Relaxed structures: Ge3SSeTe

In Ge3SSeTe, every Ge atom was replaced by Sn or Pb. Each began in the structure of Ge3SSeTe, and the atoms and the lattice relaxed within its symmetry.

Ge3SSeTe (Cm), relaxed in PBEsol (VASP):
{"group": "Cm", "cell": {"a": 7.084, "b": 3.962, "c": 9.625, "beta": 91.12}, "sites": [["Ge", "2a", 0.0033, 0, 0.0145], ["Ge", "2a", 0.1746, 0.5, 0.3434], ["Ge", "2a", 0.3366, 0, 0.6431], ["S", "2a", 0.4604, 0.5, 0.5008], ["Se", "2a", 0.3007, 0, 0.1849], ["Te", "2a", 0.1404, 0.5, 0.8343]]}

Ge3SSeTe (Cm), relaxed in r2SCAN (VASP) (doubtful: it relaxed to a cell whose proportions differ from the given one's by over 8%):
{"group": "Cm", "cell": {"a": 7.675, "b": 3.971, "c": 9.675, "beta": 94.14}, "sites": [["Ge", "2a", 0.0184, 0, 0.0099], ["Ge", "2a", 0.1863, 0.5, 0.3399], ["Ge", "2a", 0.3447, 0, 0.6429], ["S", "2a", 0.4431, 0.5, 0.5055], ["Se", "2a", 0.2904, 0, 0.1868], ["Te", "2a", 0.1332, 0.5, 0.8361]]}

Ge3SSeTe (Cm), relaxed in WC (SIESTA):
{"group": "Cm", "cell": {"a": 7.152, "b": 4.009, "c": 9.731, "beta": 90.97}, "sites": [["Ge", "2a", 0.0027, 0, 0.0141], ["Ge", "2a", 0.1731, 0.5, 0.3448], ["Ge", "2a", 0.3366, 0, 0.6435], ["S", "2a", 0.463, 0.5, 0.5003], ["Se", "2a", 0.3005, 0, 0.1847], ["Te", "2a", 0.1402, 0.5, 0.8336]]}

Sn3SSeTe (Cm), relaxed in PBEsol (VASP):
{"group": "Cm", "cell": {"a": 7.355, "b": 4.248, "c": 10.323, "beta": 90.05}, "sites": [["S", "2a", 0.0193, 0, 0.4963], ["Se", "2a", 0.1847, 0.5, 0.1822], ["Sn", "2a", 0.0108, 0, 0.0185], ["Sn", "2a", 0.1768, 0.5, 0.6457], ["Sn", "2a", 0.3424, 0, 0.3465], ["Te", "2a", 0.35, 0, 0.8317]]}

Sn3SSeTe (Cm), relaxed in r2SCAN (VASP):
{"group": "Cm", "cell": {"a": 7.75, "b": 4.284, "c": 10.396, "beta": 91.41}, "sites": [["S", "2a", 0.4586, 0.5, 0.5014], ["Se", "2a", 0.299, 0, 0.1838], ["Sn", "2a", 0.0037, 0, 0.0144], ["Sn", "2a", 0.1778, 0.5, 0.3423], ["Sn", "2a", 0.3379, 0, 0.6445], ["Te", "2a", 0.1389, 0.5, 0.8346]]}

Pb3SSeTe (started in P3m1), relaxed in WC (SIESTA):
{"group": "Cm", "cell": {"a": 7.573, "b": 4.372, "c": 10.714, "beta": 90.0}, "sites": [["Pb", "2a", 0.1526, 0.5, 0.6542], ["Pb", "2a", 0.3193, 0, 0.3521], ["Pb", "2a", 0.486, 0.5, 0.9823], ["S", "2a", 0.4861, 0.5, 0.5033], ["Se", "2a", 0.3194, 0, 0.8195], ["Te", "2a", 0.1527, 0.5, 0.1676]]}

Sn3SSeTe (Cm), held on the lattice of Ge3SSeTe, relaxed in r2SCAN (VASP) (doubtful: it relaxed to a cell whose proportions differ from the given one's by over 8%):
{"group": "Cm", "cell": {"a": 7.674, "b": 3.971, "c": 9.674, "beta": 94.16}, "sites": [["S", "2a", 0.4859, 0.5, 0.4958], ["Se", "2a", 0.319, 0, 0.1832], ["Sn", "2a", 0.1511, 0.5, 0.3474], ["Sn", "2a", 0.3207, 0, 0.6433], ["Sn", "2a", 0.4862, 0.5, 0.02], ["Te", "2a", 0.1531, 0.5, 0.8313]]}

Sn3SSeTe (Cm), held on the lattice of Ge3SSeTe, relaxed in WC (SIESTA):
{"group": "Cm", "cell": {"a": 7.15, "b": 4.01, "c": 9.728, "beta": 90.99}, "sites": [["S", "2a", 0.486, 0.5, 0.4959], ["Se", "2a", 0.3192, 0, 0.1841], ["Sn", "2a", 0.1525, 0.5, 0.3486], ["Sn", "2a", 0.3196, 0, 0.6437], ["Sn", "2a", 0.4859, 0.5, 0.0183], ["Te", "2a", 0.1527, 0.5, 0.8305]]}
